Relaxed structures: HfZr2TiN2

In HfZr2TiN2, every Hf atom was replaced by Nb, Ta or W. Each began in the structure of HfZr2TiN2, and the atoms and the lattice relaxed within its symmetry.

WZr2TiN2 (Amm2), relaxed in PBEsol:
{"group": "Amm2", "cell": {"a": 3.111, "b": 7.704, "c": 6.893}, "sites": [["N", "2a", 0, 0, 0.0038], ["N", "2b", 0.5, 0, 0.4957], ["Ti", "2a", 0, 0, 0.2992], ["W", "2a", 0, 0, 0.7031], ["Zr", "4e", 0.5, 0.2107, 0.9991]]}
